Relaxed structures: Cd4ZnS3Se2

In Cd4ZnS3Se2, every Cd atom was replaced by Mg or Hg. Each began in the structure of Cd4ZnS3Se2, and the atoms and the lattice relaxed within its symmetry.

Cd4ZnS3Se2 (R3m), relaxed in r2SCAN (our DFT code):
{"group": "R3m", "cell": {"a": 4.156, "c": 51.14}, "sites": [["Cd", "3a", 0, 0, 0.0029], ["Cd", "3a", 0, 0, 0.1979], ["Cd", "3a", 0, 0, 0.4027], ["Cd", "3a", 0, 0, 0.5976], ["S", "3a", 0, 0, 0.353], ["S", "3a", 0, 0, 0.5481], ["S", "3a", 0, 0, 0.7525], ["Se", "3a", 0, 0, 0.146], ["Se", "3a", 0, 0, 0.9512], ["Zn", "3a", 0, 0, 0.7981]]}

Cd4ZnS3Se2 (R3m), relaxed in PBEsol (our DFT code):
{"group": "R3m", "cell": {"a": 4.122, "c": 50.695}, "sites": [["Cd", "3a", 0, 0, 0.003], ["Cd", "3a", 0, 0, 0.198], ["Cd", "3a", 0, 0, 0.4026], ["Cd", "3a", 0, 0, 0.5976], ["S", "3a", 0, 0, 0.3529], ["S", "3a", 0, 0, 0.5481], ["S", "3a", 0, 0, 0.7524], ["Se", "3a", 0, 0, 0.1461], ["Se", "3a", 0, 0, 0.9512], ["Zn", "3a", 0, 0, 0.7981]]}

Cd4ZnS3Se2 (R3m), relaxed in TM (VASP):
{"group": "R3m", "cell": {"a": 4.137, "c": 51.037}, "sites": [["Cd", "3a", 0, 0, 0.4026], ["Cd", "3a", 0, 0, 0.5972], ["Cd", "3a", 0, 0, 0.8024], ["Cd", "3a", 0, 0, 0.9971], ["S", "3a", 0, 0, 0.2472], ["S", "3a", 0, 0, 0.4521], ["S", "3a", 0, 0, 0.6468], ["Se", "3a", 0, 0, 0.0487], ["Se", "3a", 0, 0, 0.8542], ["Zn", "3a", 0, 0, 0.2018]]}

Cd4ZnS3Se2 (R3m), relaxed in r2SCAN+SOC (our DFT code):
{"group": "R3m", "cell": {"a": 4.155, "c": 51.127}, "sites": [["Cd", "3a", 0, 0, 0.4024], ["Cd", "3a", 0, 0, 0.5973], ["Cd", "3a", 0, 0, 0.8021], ["Cd", "3a", 0, 0, 0.9971], ["S", "3a", 0, 0, 0.2475], ["S", "3a", 0, 0, 0.4519], ["S", "3a", 0, 0, 0.647], ["Se", "3a", 0, 0, 0.0488], ["Se", "3a", 0, 0, 0.854], ["Zn", "3a", 0, 0, 0.2019]]}

Cd4ZnS3Se2 (R3m), relaxed in HSEsol (our DFT code):
{"group": "R3m", "cell": {"a": 4.117, "c": 50.609}, "sites": [["Cd", "3a", 0, 0, 0.0029], ["Cd", "3a", 0, 0, 0.1981], ["Cd", "3a", 0, 0, 0.4026], ["Cd", "3a", 0, 0, 0.5977], ["S", "3a", 0, 0, 0.3528], ["S", "3a", 0, 0, 0.5481], ["S", "3a", 0, 0, 0.7523], ["Se", "3a", 0, 0, 0.1462], ["Se", "3a", 0, 0, 0.9512], ["Zn", "3a", 0, 0, 0.7981]]}

Mg4ZnS3Se2 (R3m), relaxed in PBEsol (our DFT code):
{"group": "R3m", "cell": {"a": 4.032, "c": 49.466}, "sites": [["Mg", "3a", 0, 0, 0.4019], ["Mg", "3a", 0, 0, 0.5981], ["Mg", "3a", 0, 0, 0.8006], ["Mg", "3a", 0, 0, 0.997], ["S", "3a", 0, 0, 0.2493], ["S", "3a", 0, 0, 0.4514], ["S", "3a", 0, 0, 0.6477], ["Se", "3a", 0, 0, 0.0489], ["Se", "3a", 0, 0, 0.8527], ["Zn", "3a", 0, 0, 0.2024]]}

Mg4ZnS3Se2 (R3m), relaxed in TM (VASP):
{"group": "R3m", "cell": {"a": 4.023, "c": 49.361}, "sites": [["Mg", "3a", 0, 0, 0.0032], ["Mg", "3a", 0, 0, 0.1996], ["Mg", "3a", 0, 0, 0.4017], ["Mg", "3a", 0, 0, 0.5984], ["S", "3a", 0, 0, 0.3523], ["S", "3a", 0, 0, 0.5489], ["S", "3a", 0, 0, 0.7502], ["Se", "3a", 0, 0, 0.1474], ["Se", "3a", 0, 0, 0.9513], ["Zn", "3a", 0, 0, 0.7971]]}

Mg4ZnS3Se2 (R3m), relaxed in r2SCAN+SOC (our DFT code):
{"group": "R3m", "cell": {"a": 4.044, "c": 49.576}, "sites": [["Mg", "3a", 0, 0, 0.0029], ["Mg", "3a", 0, 0, 0.1996], ["Mg", "3a", 0, 0, 0.4017], ["Mg", "3a", 0, 0, 0.5983], ["S", "3a", 0, 0, 0.3522], ["S", "3a", 0, 0, 0.5488], ["S", "3a", 0, 0, 0.7505], ["Se", "3a", 0, 0, 0.1475], ["Se", "3a", 0, 0, 0.951], ["Zn", "3a", 0, 0, 0.7976]]}

Mg4ZnS3Se2 (R3m), relaxed in HSEsol (our DFT code):
{"group": "R3m", "cell": {"a": 4.022, "c": 49.312}, "sites": [["Mg", "3a", 0, 0, 0.0029], ["Mg", "3a", 0, 0, 0.1995], ["Mg", "3a", 0, 0, 0.4017], ["Mg", "3a", 0, 0, 0.5982], ["S", "3a", 0, 0, 0.3522], ["S", "3a", 0, 0, 0.5487], ["S", "3a", 0, 0, 0.7505], ["Se", "3a", 0, 0, 0.1475], ["Se", "3a", 0, 0, 0.951], ["Zn", "3a", 0, 0, 0.7977]]}

Hg4ZnS3Se2 (R3m), relaxed in PBEsol (our DFT code):
{"group": "R3m", "cell": {"a": 4.15, "c": 51.064}, "sites": [["Hg", "3a", 0, 0, 0.4028], ["Hg", "3a", 0, 0, 0.5971], ["Hg", "3a", 0, 0, 0.8026], ["Hg", "3a", 0, 0, 0.9969], ["S", "3a", 0, 0, 0.247], ["S", "3a", 0, 0, 0.452], ["S", "3a", 0, 0, 0.6467], ["Se", "3a", 0, 0, 0.0486], ["Se", "3a", 0, 0, 0.8544], ["Zn", "3a", 0, 0, 0.2018]]}

Hg4ZnS3Se2 (R3m), relaxed in TM (VASP):
{"group": "R3m", "cell": {"a": 4.163, "c": 51.586}, "sites": [["Hg", "3a", 0, 0, 0.0028], ["Hg", "3a", 0, 0, 0.1967], ["Hg", "3a", 0, 0, 0.403], ["Hg", "3a", 0, 0, 0.5968], ["S", "3a", 0, 0, 0.3537], ["S", "3a", 0, 0, 0.5479], ["S", "3a", 0, 0, 0.7536], ["Se", "3a", 0, 0, 0.1454], ["Se", "3a", 0, 0, 0.9516], ["Zn", "3a", 0, 0, 0.7985]]}

Hg4ZnS3Se2 (R3m), relaxed in r2SCAN+SOC (our DFT code):
{"group": "R3m", "cell": {"a": 4.169, "c": 51.363}, "sites": [["Hg", "3a", 0, 0, 0.003], ["Hg", "3a", 0, 0, 0.1974], ["Hg", "3a", 0, 0, 0.4028], ["Hg", "3a", 0, 0, 0.5972], ["S", "3a", 0, 0, 0.3533], ["S", "3a", 0, 0, 0.5481], ["S", "3a", 0, 0, 0.753], ["Se", "3a", 0, 0, 0.1457], ["Se", "3a", 0, 0, 0.9514], ["Zn", "3a", 0, 0, 0.7982]]}

Hg4ZnS3Se2 (R3m), relaxed in HSEsol (our DFT code):
{"group": "R3m", "cell": {"a": 4.136, "c": 50.805}, "sites": [["Hg", "3a", 0, 0, 0.0028], ["Hg", "3a", 0, 0, 0.1977], ["Hg", "3a", 0, 0, 0.4027], ["Hg", "3a", 0, 0, 0.5974], ["S", "3a", 0, 0, 0.3531], ["S", "3a", 0, 0, 0.5481], ["S", "3a", 0, 0, 0.7527], ["Se", "3a", 0, 0, 0.1459], ["Se", "3a", 0, 0, 0.9513], ["Zn", "3a", 0, 0, 0.7983]]}

Hg4ZnS3Se2 (R3m), held on the lattice of Cd4ZnS3Se2, relaxed in r2SCAN (our DFT code):
{"group": "R3m", "cell": {"a": 4.156, "c": 51.142}, "sites": [["Hg", "3a", 0, 0, 0.4029], ["Hg", "3a", 0, 0, 0.5971], ["Hg", "3a", 0, 0, 0.8028], ["Hg", "3a", 0, 0, 0.997], ["S", "3a", 0, 0, 0.2468], ["S", "3a", 0, 0, 0.4521], ["S", "3a", 0, 0, 0.6466], ["Se", "3a", 0, 0, 0.0486], ["Se", "3a", 0, 0, 0.8545], ["Zn", "3a", 0, 0, 0.2017]]}

Hg4ZnS3Se2 (R3m), held on the lattice of Cd4ZnS3Se2, relaxed in PBEsol (our DFT code):
{"group": "R3m", "cell": {"a": 4.122, "c": 50.695}, "sites": [["Hg", "3a", 0, 0, 0.0031], ["Hg", "3a", 0, 0, 0.1973], ["Hg", "3a", 0, 0, 0.4029], ["Hg", "3a", 0, 0, 0.5971], ["S", "3a", 0, 0, 0.3533], ["S", "3a", 0, 0, 0.5479], ["S", "3a", 0, 0, 0.753], ["Se", "3a", 0, 0, 0.1455], ["Se", "3a", 0, 0, 0.9514], ["Zn", "3a", 0, 0, 0.7984]]}

Hg4ZnS3Se2 (R3m), held on the lattice of Cd4ZnS3Se2, relaxed in TM (VASP):
{"group": "R3m", "cell": {"a": 4.138, "c": 51.029}, "sites": [["Hg", "3a", 0, 0, 0.0031], ["Hg", "3a", 0, 0, 0.1968], ["Hg", "3a", 0, 0, 0.4032], ["Hg", "3a", 0, 0, 0.5969], ["S", "3a", 0, 0, 0.3537], ["S", "3a", 0, 0, 0.5478], ["S", "3a", 0, 0, 0.7533], ["Se", "3a", 0, 0, 0.1452], ["Se", "3a", 0, 0, 0.9517], ["Zn", "3a", 0, 0, 0.7984]]}

Hg4ZnS3Se2 (R3m), held on the lattice of Cd4ZnS3Se2, relaxed in r2SCAN+SOC (our DFT code):
{"group": "R3m", "cell": {"a": 4.155, "c": 51.126}, "sites": [["Hg", "3a", 0, 0, 0.4029], ["Hg", "3a", 0, 0, 0.5972], ["Hg", "3a", 0, 0, 0.8026], ["Hg", "3a", 0, 0, 0.997], ["S", "3a", 0, 0, 0.247], ["S", "3a", 0, 0, 0.452], ["S", "3a", 0, 0, 0.6467], ["Se", "3a", 0, 0, 0.0486], ["Se", "3a", 0, 0, 0.8543], ["Zn", "3a", 0, 0, 0.2017]]}

Hg4ZnS3Se2 (R3m), held on the lattice of Cd4ZnS3Se2, relaxed in HSEsol (our DFT code):
{"group": "R3m", "cell": {"a": 4.118, "c": 50.61}, "sites": [["Hg", "3a", 0, 0, 0.0028], ["Hg", "3a", 0, 0, 0.1976], ["Hg", "3a", 0, 0, 0.4027], ["Hg", "3a", 0, 0, 0.5974], ["S", "3a", 0, 0, 0.3531], ["S", "3a", 0, 0, 0.548], ["S", "3a", 0, 0, 0.7528], ["Se", "3a", 0, 0, 0.1458], ["Se", "3a", 0, 0, 0.9513], ["Zn", "3a", 0, 0, 0.7984]]}
